Computed properties of CsRbCaH4 (Cmcm)

CsRbCaH4 was derived from Cs2CaH4 (I4/mmm) by replacing 50% of the Cs by Rb in an ordered pattern.

Structure relaxed by HSE06 in the program VASP. Also run on that structure: G0W0@HSE06 (VASP). Relaxed separately: r2SCAN (VASP).

Computing times, on virtual CPUs of a shared Intel Xeon server
Method | k-points | One run
HSE06 (VASP) | 3×3×3 | 8.4 min on 8 CPUs
r2SCAN (VASP) | 4×4×4 | 4.9 min on 2 CPUs
r2SCAN+rVV10 (VASP) | 4×4×4 | 9.2 min on 1 CPU
revM06 (VASP) | 2×2×2 | 2.5 min on 4 CPUs
G0W0@HSE06 (VASP) | 2×2×2 | 27 min on 16 CPUs
evGW0@r2SCAN (VASP) | 2×2×2 | 21 min on 16 CPUs
One run is the wall time to compute the 14-atom cell from scratch, at fixed geometry with those k-points, plus any analysis of its bands, orbitals and charges, which differs between methods. Semilocal runs correct the energies, forces and stresses of HSE06 (VASP) for a coarse k-mesh, and a single run's time leaves them out.

The G0W0@HSE06 gap is rough, as its basis and k-mesh aren't fully converged. The HSE06 k-mesh is coarse, which can put its gap about 0.05 eV off. A review of the runs doubts the harmonic-mean electron mass from r2SCAN (VASP) and r2SCAN+rVV10 (VASP), as a threshold in the analysis may have set a very small gap to zero, or decided whether a gap counts as direct.

Property | HSE06 | G0W0@HSE06 | r2SCAN
Band gap (eV) | 4.22 | 5.93 | 3.56
Formation energy (eV/atom) | −0.365 | n/a | −0.437
Volume per atom (Å³) | 22.51 | n/a | 22.37
Harmonic-mean electron mass (m_e) | 0.734 | n/a | 0.818
Harmonic-mean hole mass (m_e) | 1.27 | n/a | 1.33

In HSE06 the gap is nearly direct in this ordered cell. The self-consistent evGW0@r2SCAN in the program VASP gives a band gap of 6.10 eV. AK13 in the program VASP disagrees on the harmonic-mean hole mass, giving 2.92 m_e.

At 0 K, the machine-learned potential MACE-MPA-0+D3(BJ) finds no imaginary vibration in a supercell of 56 atoms. Its HSE06 energy of mixing from Cs2CaH4 and Rb2CaH4 in the I4/mmm structure is +3 meV/atom.

The crystal is orthorhombic, Cmcm (No. 63), with a = 6.444 Å, b = 15.185 Å, c = 6.441 Å. Its sites are H 8d (1/4, 1/4, 0), 4c (0, 0.5948, 1/4), 4c (0, 0.1011, 3/4); Ca 4c (0, 0.7485, 1/4); Rb 4c (0, 0.3951, 1/4); Cs 4c (0, 0.1001, 1/4). Ca has 6 H at 2.28 to 2.33 Å.